Relaxed structures: SnGe

One point defect at a time was put into SnGe: Ge vacancy; Sn-on-Ge antisite; O interstitial. The perfect cell has 28 atoms. Its lattice was held, and the atoms relaxed.

A neutral Ge vacancy in SnGe (R-3m), 28-atom cell, relaxed in PBE (GPAW):
{"group": "R3", "cell": {"a": 11.62, "c": 21.52}, "sites": [["Ge", "3a", 0, 0, 0.9732], ["Ge", "9b", 0.0507, 0.8093, 0.6064], ["Ge", "9b", 0.0515, 0.8056, 0.7234], ["Ge", "9b", 0.1404, 0.4275, 0.942], ["Ge", "9b", 0.143, 0.4214, 0.0588], ["Sn", "3a", 0, 0, 0.4326], ["Sn", "3a", 0, 0, 0.5663], ["Sn", "9b", 0.0394, 0.8367, 0.0928], ["Sn", "9b", 0.0458, 0.8104, 0.2304], ["Sn", "9b", 0.1456, 0.4292, 0.4329], ["Sn", "9b", 0.1531, 0.4434, 0.5698]]}

A neutral Sn-on-Ge antisite in SnGe (R-3m), 28-atom cell, relaxed in PBE (GPAW):
{"group": "R3", "cell": {"a": 11.62, "c": 21.52}, "sites": [["Ge", "3a", 0, 0, 0.9355], ["Ge", "9b", 0.0447, 0.8096, 0.7255], ["Ge", "9b", 0.0479, 0.8103, 0.6096], ["Ge", "9b", 0.1433, 0.4314, 0.0574], ["Ge", "9b", 0.1436, 0.4285, 0.9413], ["Sn", "3a", 0, 0, 0.0584], ["Sn", "3a", 0, 0, 0.4332], ["Sn", "3a", 0, 0, 0.5671], ["Sn", "9b", 0.0488, 0.8086, 0.2344], ["Sn", "9b", 0.0509, 0.8007, 0.1016], ["Sn", "9b", 0.1403, 0.4284, 0.4329], ["Sn", "9b", 0.1414, 0.4263, 0.5659]]}

A neutral O interstitial in SnGe (R-3m), 28-atom cell, relaxed in PBE (GPAW):
29
Lattice="-2.1959 6.339 -7.1732 6.5877 -1.2678 -7.1732 -4.3918 -5.0712 -7.1732" pbc="T T T"
Ge -0.372 0.219 -20.353
O 0.839 -0.455 -19.19
Ge -0.015 -2.516 -15.671
Ge -2.202 1.271 -15.674
Ge 2.179 1.263 -15.667
Ge -0.131 -2.418 -13.178
Ge -2.164 1.336 -13.181
Ge 2.183 1.293 -13.169
Sn 2.039 -3.63 -12.273
Sn -0.016 0.08 -12.25
Sn 1.993 3.816 -12.285
Sn 4.36 0.04 -12.224
Sn -2.3 3.817 -12.179
Sn -4.024 -0.204 -12.056
Sn -2.201 -3.791 -9.355
Sn 2.176 -3.802 -9.41
Sn -0.014 0.003 -9.376
Sn 4.374 0.004 -9.35
Sn 2.192 3.816 -9.42
Sn -2.188 3.793 -9.323
Sn -4.309 -0.051 -9.24
Ge 2.166 -1.274 -8.483
Ge 0.023 2.532 -8.476
Ge -2.144 -1.289 -8.363
Ge 2.037 -1.267 -5.989
Ge -0.002 2.475 -5.987
Ge -2.252 -1.241 -5.891
Sn 2.171 1.245 -5.063
Ge -0.006 0.005 -1.295
